Relaxed structures: Sr3CoRuO6

In Sr3CoRuO6, one Ru atom in 4 was replaced by Fe, Nb or Ta. All runs used one cell of 44 atoms, in which the atoms and the lattice relaxed.

Sr3CoRuO6 (R-3c), spin-polarized, relaxed in r2SCAN:
{"group": "R-3c", "cell": {"a": 9.638, "c": 10.968}, "sites": [["Co", "6a", 0, 0, 0.25], ["O", "36f", 0.0238, 0.1732, 0.3865], ["Ru", "6b", 0, 0, 0], ["Sr", "18e", 0, 0.3645, 0.25]]}

Sr3CoRuO6 (R-3c), spin-polarized, relaxed in PBEsol:
{"group": "R-3c", "cell": {"a": 9.549, "c": 10.89}, "sites": [["Co", "6a", 0, 0, 0.25], ["O", "36f", 0.0228, 0.173, 0.3851], ["Ru", "6b", 0, 0, 0], ["Sr", "18e", 0, 0.3652, 0.25]]}

Sr3CoRuO6 (R-3c), spin-polarized, relaxed in r2SCAN+rVV10:
{"group": "R-3c", "cell": {"a": 9.594, "c": 10.93}, "sites": [["Co", "6a", 0, 0, 0.25], ["O", "36f", 0.0239, 0.1737, 0.3863], ["Ru", "6b", 0, 0, 0], ["Sr", "18e", 0, 0.3653, 0.25]]}

Fe substituting for Ru in Sr3CoRuO6 (R-3c), 1 in 4, spin-polarized, relaxed in r2SCAN:
{"group": "R-3", "cell": {"a": 9.61, "c": 21.795}, "sites": [["Co", "6c", 0, 0, 0.1223], ["Co", "6c", 0, 0, 0.3743], ["Fe", "3a", 0, 0, 0], ["O", "18f", 0.0199, 0.8538, 0.0545], ["O", "18f", 0.0229, 0.1726, 0.8079], ["O", "18f", 0.0239, 0.1734, 0.3064], ["O", "18f", 0.0258, 0.8512, 0.5568], ["Ru", "3b", 0, 0, 0.5], ["Ru", "6c", 0, 0, 0.2494], ["Sr", "18f", 0.0003, 0.6365, 0.1241], ["Sr", "18f", 0.0038, 0.6358, 0.625]]}

Fe substituting for Ru in Sr3CoRuO6 (R-3c), 1 in 4, spin-polarized, relaxed in PBEsol:
{"group": "R-3", "cell": {"a": 9.513, "c": 21.646}, "sites": [["Co", "6c", 0, 0, 0.1224], ["Co", "6c", 0, 0, 0.3735], ["Fe", "3a", 0, 0, 0], ["O", "18f", 0.0199, 0.8534, 0.0543], ["O", "18f", 0.0216, 0.1732, 0.8086], ["O", "18f", 0.0216, 0.1707, 0.3083], ["O", "18f", 0.0237, 0.8499, 0.5569], ["Ru", "3b", 0, 0, 0.5], ["Ru", "6c", 0, 0, 0.249], ["Sr", "18f", 0.0004, 0.3643, 0.876], ["Sr", "18f", 0.0031, 0.6349, 0.6247]]}

Fe substituting for Ru in Sr3CoRuO6 (R-3c), 1 in 4, spin-polarized, relaxed in r2SCAN+rVV10:
{"group": "R-3", "cell": {"a": 9.569, "c": 21.711}, "sites": [["Co", "6c", 0, 0, 0.1225], ["Co", "6c", 0, 0, 0.3743], ["Fe", "3a", 0, 0, 0], ["O", "18f", 0.0203, 0.8537, 0.0546], ["O", "18f", 0.0229, 0.173, 0.8081], ["O", "18f", 0.0239, 0.1738, 0.3067], ["O", "18f", 0.0255, 0.8507, 0.557], ["Ru", "3b", 0, 0, 0.5], ["Ru", "6c", 0, 0, 0.2494], ["Sr", "18f", 0.0004, 0.6359, 0.1241], ["Sr", "18f", 0.0036, 0.6349, 0.625]]}

Nb substituting for Ru in Sr3CoRuO6 (R-3c), 1 in 4, spin-polarized, relaxed in r2SCAN:
{"group": "R-3", "cell": {"a": 9.676, "c": 22.056}, "sites": [["Co", "6c", 0, 0, 0.129], ["Co", "6c", 0, 0, 0.3756], ["Nb", "3a", 0, 0, 0], ["O", "18f", 0.0224, 0.1718, 0.8074], ["O", "18f", 0.0225, 0.173, 0.3063], ["O", "18f", 0.023, 0.85, 0.5564], ["O", "18f", 0.0254, 0.8483, 0.0536], ["Ru", "3b", 0, 0, 0.5], ["Ru", "6c", 0, 0, 0.2498], ["Sr", "18f", 0.0011, 0.6365, 0.125], ["Sr", "18f", 0.0081, 0.3648, 0.3752]]}

Nb substituting for Ru in Sr3CoRuO6 (R-3c), 1 in 4, spin-polarized, relaxed in PBEsol:
{"group": "R-3", "cell": {"a": 9.59, "c": 21.887}, "sites": [["Co", "6c", 0, 0, 0.1289], ["Co", "6c", 0, 0, 0.3757], ["Nb", "3a", 0, 0, 0], ["O", "18f", 0.0212, 0.1723, 0.307], ["O", "18f", 0.0213, 0.849, 0.5572], ["O", "18f", 0.0215, 0.1711, 0.8085], ["O", "18f", 0.0244, 0.8467, 0.054], ["Ru", "3b", 0, 0, 0.5], ["Ru", "6c", 0, 0, 0.2497], ["Sr", "18f", 0.0015, 0.6359, 0.1249], ["Sr", "18f", 0.0089, 0.366, 0.3751]]}

Nb substituting for Ru in Sr3CoRuO6 (R-3c), 1 in 4, spin-polarized, relaxed in r2SCAN+rVV10:
{"group": "R-3", "cell": {"a": 9.633, "c": 21.969}, "sites": [["Co", "6c", 0, 0, 0.1285], ["Co", "6c", 0, 0, 0.3755], ["Nb", "3a", 0, 0, 0], ["O", "18f", 0.0224, 0.1733, 0.3065], ["O", "18f", 0.0224, 0.1722, 0.8076], ["O", "18f", 0.0232, 0.8498, 0.5566], ["O", "18f", 0.0254, 0.8478, 0.0538], ["Ru", "3b", 0, 0, 0.5], ["Ru", "6c", 0, 0, 0.2498], ["Sr", "18f", 0.0009, 0.6355, 0.125], ["Sr", "18f", 0.0081, 0.3656, 0.3753]]}

Ta substituting for Ru in Sr3CoRuO6 (R-3c), 1 in 4, spin-polarized, relaxed in r2SCAN:
{"group": "R-3", "cell": {"a": 9.677, "c": 22.072}, "sites": [["Co", "6c", 0, 0, 0.1295], ["Co", "6c", 0, 0, 0.3757], ["O", "18f", 0.0223, 0.1718, 0.8073], ["O", "18f", 0.0224, 0.1729, 0.3064], ["O", "18f", 0.023, 0.85, 0.5564], ["O", "18f", 0.0252, 0.8484, 0.0535], ["Ru", "3b", 0, 0, 0.5], ["Ru", "6c", 0, 0, 0.2499], ["Sr", "18f", 0.0012, 0.6369, 0.1249], ["Sr", "18f", 0.0085, 0.3648, 0.3752], ["Ta", "3a", 0, 0, 0]]}

Ta substituting for Ru in Sr3CoRuO6 (R-3c), 1 in 4, spin-polarized, relaxed in PBEsol:
{"group": "R-3", "cell": {"a": 9.592, "c": 21.911}, "sites": [["Co", "6c", 0, 0, 0.1297], ["Co", "6c", 0, 0, 0.3758], ["O", "18f", 0.0211, 0.1722, 0.3071], ["O", "18f", 0.0212, 0.8489, 0.5572], ["O", "18f", 0.0213, 0.1712, 0.8084], ["O", "18f", 0.0243, 0.8467, 0.0539], ["Ru", "3b", 0, 0, 0.5], ["Ru", "6c", 0, 0, 0.2498], ["Sr", "18f", 0.0017, 0.6363, 0.1249], ["Sr", "18f", 0.0094, 0.3659, 0.3751], ["Ta", "3a", 0, 0, 0]]}

Ta substituting for Ru in Sr3CoRuO6 (R-3c), 1 in 4, spin-polarized, relaxed in r2SCAN+rVV10:
{"group": "R-3", "cell": {"a": 9.634, "c": 21.985}, "sites": [["Co", "6c", 0, 0, 0.1291], ["Co", "6c", 0, 0, 0.3756], ["O", "18f", 0.0222, 0.1732, 0.3066], ["O", "18f", 0.0223, 0.1722, 0.8075], ["O", "18f", 0.0232, 0.8498, 0.5565], ["O", "18f", 0.0251, 0.8479, 0.0536], ["Ru", "3b", 0, 0, 0.5], ["Ru", "6c", 0, 0, 0.2499], ["Sr", "18f", 0.001, 0.6359, 0.1249], ["Sr", "18f", 0.0084, 0.3656, 0.3753], ["Ta", "3a", 0, 0, 0]]}
